Relaxed structures: MoO3

Sheets with different numbers of (001) layers were taken from layered MoO3, stacked as in the bulk. Each sheet stands free in vacuum, and its atoms and in-plane lattice relaxed.

A sheet of MoO3 (P21/m), 1 layer, relaxed in r2SCAN+rVV10:
8
Lattice="3.6622 0 0 0 3.8774 0 0 0 19.3397" pbc="T T F"
O 0.916 2.894 6.538
Mo 0.916 3.041 8.197
O 0.916 0.9 8.434
O 2.747 2.751 8.742
O 0.916 2.77 10.598
O 2.747 0.744 10.905
Mo 2.747 2.48 11.143
O 2.747 2.628 12.802

A sheet of MoO3 (P21/m), 1 layer, relaxed in rVV10:
8
Lattice="3.701 0 0 0 3.9193 0 0 0 19.3397" pbc="T T F"
O 0.925 2.923 6.473
Mo 0.925 3.065 8.155
O 0.925 0.905 8.399
O 2.776 2.78 8.712
O 0.925 2.801 10.628
O 2.776 0.756 10.941
Mo 2.776 2.516 11.184
O 2.776 2.658 12.866

A sheet of MoO3 (P21/m), 2 layers, relaxed in r2SCAN+rVV10:
16
Lattice="3.6692 0 0 0 3.8911 0 0 0 26.3903" pbc="T T F"
O 0.917 2.902 6.611
Mo 0.917 3.058 8.269
O 0.917 0.902 8.498
O 2.752 2.763 8.81
O 0.917 2.773 10.651
O 2.752 0.744 10.958
Mo 2.752 2.475 11.189
O 2.752 2.63 12.851
O 0.917 0.669 13.539
Mo 0.917 0.825 15.201
O 0.917 2.555 15.433
O 2.752 0.526 15.739
O 0.917 0.537 17.58
O 2.752 2.397 17.892
Mo 2.752 0.241 18.121
O 2.752 0.398 19.78

A sheet of MoO3 (P21/m), 2 layers, relaxed in rVV10:
16
Lattice="3.7077 0 0 0 3.9308 0 0 0 26.3903" pbc="T T F"
O 0.927 2.931 6.46
Mo 0.927 3.081 8.142
O 0.927 0.909 8.378
O 2.781 2.79 8.695
O 0.927 2.805 10.594
O 2.781 0.757 10.904
Mo 2.781 2.511 11.143
O 2.781 2.659 12.828
O 0.927 0.674 13.562
Mo 0.927 0.822 15.247
O 0.927 2.576 15.486
O 2.781 0.529 15.797
O 0.927 0.543 17.696
O 2.781 2.424 18.012
Mo 2.781 0.252 18.249
O 2.781 0.402 19.93

A sheet of MoO3 (P21/m), 3 layers, relaxed in r2SCAN+rVV10:
24
Lattice="3.6718 0 0 0 3.8954 0 0 0 33.4409" pbc="T T F"
O 0.918 2.91 6.694
Mo 0.918 3.069 8.352
O 0.918 0.908 8.579
O 2.754 2.771 8.892
O 0.918 2.778 10.73
O 2.754 0.747 11.037
Mo 2.754 2.477 11.266
O 2.754 2.634 12.928
O 0.918 0.669 13.607
Mo 0.918 0.828 15.269
O 0.918 2.559 15.496
O 2.754 0.526 15.805
O 0.918 0.533 17.636
O 2.754 2.396 17.945
Mo 2.754 0.231 18.172
O 2.754 0.39 19.834
O 0.918 2.32 20.513
Mo 0.918 2.477 22.175
O 0.918 0.312 22.404
O 2.754 2.177 22.711
O 0.918 2.183 24.549
O 2.754 0.151 24.862
Mo 2.754 1.886 25.089
O 2.754 2.045 26.747

A sheet of MoO3 (P21/m), 3 layers, relaxed in rVV10:
24
Lattice="3.7101 0 0 0 3.9349 0 0 0 33.4409" pbc="T T F"
O 0.928 2.934 6.458
Mo 0.928 3.086 8.14
O 0.928 0.909 8.374
O 2.783 2.794 8.691
O 0.928 2.806 10.587
O 2.783 0.757 10.898
Mo 2.783 2.51 11.136
O 2.783 2.661 12.82
O 0.928 0.674 13.544
Mo 0.928 0.826 15.229
O 0.928 2.58 15.464
O 2.783 0.53 15.777
O 0.928 0.54 17.664
O 2.783 2.425 17.977
Mo 2.783 0.244 18.212
O 2.783 0.396 19.897
O 0.928 2.344 20.621
Mo 0.928 2.494 22.305
O 0.928 0.313 22.543
O 2.783 2.199 22.854
O 0.928 2.211 24.75
O 2.783 0.161 25.067
Mo 2.783 1.919 25.301
O 2.783 2.071 26.983
